Relaxed structures: AuBiTe

The outermost plane of Bi on both faces of a (001) film of AuBiTe was replaced by As, In or Sb. The film has 18 atoms in its cell. They relaxed, at the in-plane lattice that an earlier step gave it.

A (001) film of AuBiTe, about 10 Å thick (on the ordered crystal's own axes), relaxed in PBEsol:
18
Lattice="6.8791 0 0 0 6.8791 0 0 0 21.6455" pbc="T T F"
Bi 4.398 4.579 6.38
Te 6.019 0.971 6.487
Au 6.854 3.521 7.329
Au 3.539 0.142 7.424
Te 2.613 2.723 7.885
Bi 0.899 6.113 8.113
Bi 5.923 2.491 9.912
Te 4.261 6.046 10.143
Au 3.386 3.459 10.775
Au 6.826 6.86 10.87
Te 0.821 4.273 11.502
Bi 2.483 0.948 11.734
Bi 4.339 4.205 13.533
Te 6.053 0.717 13.761
Au 0.099 3.297 14.221
Au 3.414 6.798 14.316
Te 2.58 2.469 15.158
Bi 0.959 5.739 15.266

A (001) film of AuBiTe, about 10 Å thick (on the ordered crystal's own axes), relaxed in r2SCAN:
18
Lattice="6.8791 0 0 0 6.8791 0 0 0 21.6455" pbc="T T F"
Bi 4.323 4.381 6.024
Te 5.992 0.846 6.179
Au 6.812 3.411 7.022
Au 3.455 6.849 6.976
Te 2.574 2.562 7.544
Bi 0.863 5.981 7.793
Bi 6.03 2.53 9.912
Te 4.333 6.018 10.126
Au 0.068 6.875 10.743
Au 3.508 3.444 10.902
Te 0.894 4.3 11.519
Bi 2.591 0.91 11.734
Bi 4.303 4.338 13.852
Te 6.014 0.878 14.101
Au 3.373 0.029 14.623
Au 0.016 3.47 14.67
Te 2.552 2.594 15.467
Bi 0.884 5.938 15.621

A (001) film of AuBiTe, about 10 Å thick (on the ordered crystal's own axes), with As for the outermost Bi, relaxed in PBEsol:
18
Lattice="6.8791 0 0 0 6.8791 0 0 0 21.8872" pbc="T T F"
Te 6.101 1.154 6.758
As 4.398 4.703 6.933
Au 6.715 3.766 7.544
Au 3.69 0.198 7.686
Te 2.683 2.93 7.99
Bi 0.963 6.258 8.326
Bi 5.824 2.439 9.984
Te 4.192 6.09 10.356
Au 3.326 3.471 10.853
Au 6.766 6.848 11.035
Te 0.752 4.228 11.532
Bi 2.385 1.001 11.904
Bi 4.402 4.06 13.561
Te 6.122 0.51 13.897
Au 0.25 3.242 14.201
Au 3.276 6.552 14.344
As 0.958 5.615 14.954
Te 2.661 2.285 15.129

A (001) film of AuBiTe, about 10 Å thick (on the ordered crystal's own axes), with As for the outermost Bi, relaxed in r2SCAN:
18
Lattice="6.8791 0 0 0 6.8791 0 0 0 21.8872" pbc="T T F"
Te 6.02 0.833 6.369
As 4.298 4.357 6.45
Au 3.529 6.706 7.146
Au 6.65 3.452 7.202
Te 2.603 2.593 7.51
Bi 0.877 5.971 7.969
Bi 6.038 2.517 10.033
Te 4.347 6.027 10.264
Au 0.089 6.862 10.861
Au 3.529 3.457 11.026
Te 0.907 4.292 11.623
Bi 2.599 0.922 11.855
Bi 4.317 4.348 13.918
Te 6.043 0.847 14.377
Au 0.09 3.612 14.741
Au 3.21 6.866 14.685
As 0.858 5.962 15.437
Te 2.581 2.606 15.518

A (001) film of AuBiTe, about 10 Å thick (on the ordered crystal's own axes), with In for the outermost Bi, relaxed in PBEsol:
18
Lattice="6.8791 0 0 0 6.8791 0 0 0 21.8872" pbc="T T F"
Te 5.967 1.291 6.61
In 4.459 4.979 7.236
Au 3.424 0.541 7.307
Au 6.847 3.771 7.469
Te 2.503 2.957 8.092
Bi 0.911 6.376 8.126
Bi 5.991 2.564 10.051
Te 4.349 5.959 10.224
Au 0.001 0.03 10.911
Au 3.44 3.409 10.976
Te 0.91 4.359 11.663
Bi 2.551 0.876 11.836
Te 5.943 0.482 13.795
Bi 4.351 3.943 13.761
Au 3.407 6.548 14.418
Au 6.863 2.898 14.581
In 1.019 5.34 14.651
Te 2.528 2.149 15.277

A (001) film of AuBiTe, about 10 Å thick (on the ordered crystal's own axes), with In for the outermost Bi, relaxed in r2SCAN:
18
Lattice="6.8791 0 0 0 6.8791 0 0 0 21.8872" pbc="T T F"
Te 5.875 1.28 6.268
Au 3.319 0.478 6.932
Au 6.752 3.782 7.124
In 4.346 4.939 7.127
Te 2.395 2.923 7.664
Bi 0.822 6.373 7.811
Bi 6.191 2.575 10.06
Te 4.515 5.935 10.247
Au 0.239 0.035 10.775
Au 3.678 3.405 11.112
Te 1.075 4.384 11.641
Bi 2.752 0.864 11.827
Bi 4.261 3.946 14.076
Te 5.834 0.516 14.223
In 0.906 5.38 14.761
Au 3.312 6.537 14.763
Au 6.758 2.962 14.955
Te 2.435 2.159 15.62

A (001) film of AuBiTe, about 10 Å thick (on the ordered crystal's own axes), with Sb for the outermost Bi, relaxed in PBEsol:
18
Lattice="6.8791 0 0 0 6.8791 0 0 0 21.8872" pbc="T T F"
Sb 4.416 4.642 6.646
Te 6.084 1.017 6.689
Au 6.806 3.606 7.48
Au 3.604 0.167 7.595
Te 2.633 2.783 7.986
Bi 0.942 6.151 8.309
Bi 5.855 2.459 10.003
Te 4.21 6.071 10.317
Au 3.341 3.463 10.863
Au 6.78 6.856 11.025
Te 0.771 4.248 11.57
Bi 2.415 0.981 11.884
Bi 4.382 4.167 13.578
Te 6.072 0.657 13.901
Au 0.165 3.272 14.292
Au 3.367 6.713 14.407
Te 2.644 2.423 15.199
Sb 0.977 5.676 15.241

A (001) film of AuBiTe, about 10 Å thick (on the ordered crystal's own axes), with Sb for the outermost Bi, relaxed in r2SCAN:
18
Lattice="6.8791 0 0 0 6.8791 0 0 0 21.8872" pbc="T T F"
Sb 4.317 4.367 6.225
Te 6 0.833 6.311
Au 6.75 3.42 7.14
Au 3.474 6.788 7.081
Te 2.569 2.55 7.592
Bi 0.863 5.969 7.923
Bi 6.043 2.524 10.032
Te 4.349 6.021 10.254
Au 0.086 6.871 10.864
Au 3.526 3.448 11.024
Te 0.91 4.297 11.633
Bi 2.603 0.916 11.855
Bi 4.303 4.349 13.964
Te 6.008 0.89 14.295
Au 3.31 0.019 14.747
Au 0.035 3.53 14.807
Te 2.561 2.606 15.576
Sb 0.878 5.952 15.662
